Trigonal CsRhSe2 from first principles

CsRhSe2 was modelled from LiRhSe2 (P-3m1) by replacing Li by Cs.

How was it computed?
The geometry is from r2SCAN (VASP, 520 eV cutoff) under symmetry constraints. Single-point runs followed with the hybrid HSE06 (VASP).

Computing times, on virtual CPUs of a shared Intel Xeon server
Method | k-points | One run
r2SCAN (VASP) | 8×8×5 | not given
rSCAN (GPAW) | 8×8×5 | 2 min on 2 CPUs
HLE17 (VASP) | 8×8×5 | not given
HSEsol (VASP) | 5×5×3 | not given
HSE06 (VASP) | 4×4×2 | not given
RPA@r2SCAN (VASP) | n/a | not given
One run is the wall time to compute the 4-atom cell from scratch, at fixed geometry with those k-points, plus any analysis of its bands, orbitals and charges, which differs between methods. Semilocal runs correct the energies, forces and stresses of HSE06 (VASP) for a coarse k-mesh, and a single run's time leaves them out. The RPA's time for a cell covers about twenty starts of its program, on the primitive cell and several k-meshes, which count as one run.

The cell's proportions changed by 31% as it relaxed. For the thermal conductivity, force constants were fitted to randomly displaced supercells, with k-meshes of their own, for the phonons' Boltzmann equation with three-phonon, four-phonon and isotope scattering. The crystal is perfect, ordered and at its 0 K volume, and conduction and scattering by electrons are left out. With r2SCAN or PBEsol, half of about 90 measured crystals came within a fifth and nine in ten within a factor of 2, not counting the softest and most anharmonic, for which no value is given. Where no program gave Born charges under r2SCAN, PBEsol's were used, which in eleven tests changed a value by up to 4%. A learned potential lacks long-range dipole forces, and is typically 10 to 25% from DFT. The HSE06 k-mesh is coarse, which can put its gap about 0.05 eV off.

Where are the atoms?
data_CsRhSe2
_symmetry_space_group_name_H-M 'P-3m1'
_symmetry_Int_Tables_number 164
_cell_length_a 3.887
_cell_length_b 3.887
_cell_length_c 7.91
_cell_angle_alpha 90
_cell_angle_beta 90
_cell_angle_gamma 120
loop_
_atom_site_label
_atom_site_fract_x
_atom_site_fract_y
_atom_site_fract_z
Cs1 0 0 0
Se1 0.3333 0.6667 0.3481
Rh1 0 0 0.5

What does the calculation predict?
Method | Band gap (eV) | Formation energy (eV/atom) | Volume per atom (Å³) | Mean lattice thermal conductivity at 300 K (W/(m K))
r2SCAN | 1.11 | −0.811 | 25.87 | 5.06
HSE06 | 1.85 | n/a | n/a | n/a

In r2SCAN the gap is indirect; the valence edge is mainly Rh d and Se p; the conduction edge is mainly Rh d.

What is known of its stability?
At 0 K, r2SCAN finds no imaginary vibration at the zone centre. The RPA's numerical error is about 5 meV per atom in a crystal with a clear gap and 15 in one without, or at times three times that, so it doesn't resolve smaller differences. In RPA@r2SCAN (VASP), at the r2SCAN geometry, this crystal's formation energy from the elements is −0.808 eV/atom.